Relaxed structures: Pd4Ni3

Biaxial strain was applied to Pd4Ni3 in the (0001) plane. Positive strain is tensile. Indices refer to the conventional cell of the ordered crystal (R-3m). On the cubic axes of the simpler crystal in which Ni and Pd aren't told apart, (0001) is of the type {111}. The atoms and the rest of the lattice relaxed, so that the only stress is the imposed one.

Pd4Ni3 (R-3m), +1% biaxial strain in the (0001) plane, spin-polarized, relaxed in PBEsol:
{"group": "R-3m", "cell": {"a": 2.693, "c": 43.984}, "sites": [["Ni", "3a", 0, 0, 0], ["Ni", "6c", 0, 0, 0.1458], ["Pd", "6c", 0, 0, 0.2869], ["Pd", "6c", 0, 0, 0.4322]]}

Pd4Ni3 (R-3m), +2% biaxial strain in the (0001) plane, spin-polarized, relaxed in PBEsol:
{"group": "R-3m", "cell": {"a": 2.719, "c": 43.649}, "sites": [["Ni", "3a", 0, 0, 0], ["Ni", "6c", 0, 0, 0.1458], ["Pd", "6c", 0, 0, 0.2869], ["Pd", "6c", 0, 0, 0.4322]]}

Pd4Ni3 (R-3m), +3% biaxial strain in the (0001) plane, spin-polarized, relaxed in PBEsol:
{"group": "R-3m", "cell": {"a": 2.746, "c": 43.319}, "sites": [["Ni", "3a", 0, 0, 0], ["Ni", "6c", 0, 0, 0.1458], ["Pd", "6c", 0, 0, 0.287], ["Pd", "6c", 0, 0, 0.4322]]}

Pd4Ni3 (R-3m), +3% biaxial strain in the (0001) plane, other dimensions held, spin-polarized, relaxed in PBEsol:
{"group": "R-3m", "cell": {"a": 2.746, "c": 44.329}, "sites": [["Ni", "3a", 0, 0, 0], ["Ni", "6c", 0, 0, 0.1458], ["Pd", "6c", 0, 0, 0.287], ["Pd", "6c", 0, 0, 0.4322]]}
